Crystal record: Ca4Ag2PbBi (R-3m)

The starting structure is that of Ca2AgBi (Fm-3m), with half of the Bi replaced by Pb in one ordered arrangement.

How was it computed?
VASP relaxed the cell in PBE, with PBE PAW potentials (Ca_sv, Ag, Pb_d, Bi_d), a 520 eV cutoff, Gaussian smearing of 0.1 eV. A copy was also relaxed with the machine-learned potential PET-OMAD-S.

Computing times, on virtual CPUs of a shared server
Method | k-points | One run
PBE (VASP) | 7×7×7 | 3.8 min on 2 CPUs
r2SCAN+rVV10 (VASP) | 7×7×7 | 19 min on 4 CPUs
PET-OMAD-S | n/a | under 1 s on 1 CPU
One run is the wall time to compute the 8-atom cell from scratch, at fixed geometry with those k-points, plus any analysis of its bands, orbitals and charges, which differs between methods.

The density of states is a broadened average over interpolated bands, and can be 20% or more from the value at the Fermi level itself.

What does the calculation predict?
Property | Method and value
Formation energy (eV/atom) | PBE gives −0.556, PET-OMAD-S gives −0.561
Volume per atom (Å³) | PBE gives 27.93, PET-OMAD-S gives 26.56
Bulk modulus (GPa) | PET-OMAD-S gives 40
Density of states at E_F (states/eV per atom) | PBE gives 0.29

It has no band gap in PBE.

What is known of its stability?
At 0 K, PET-OMAD-S finds no imaginary vibration in a supercell of 32 atoms.

Where are the atoms?
The crystal is trigonal, R-3m (No. 166, hexagonal axes), with a = 5.402 Å, c = 26.520 Å. Its sites are Ca 6c (0, 0, 0.1246), 6c (0, 0, 0.3752); Ag 6c (0, 0, 0.2551); Pb 3a (0, 0, 0); Bi 3b (0, 0, 1/2).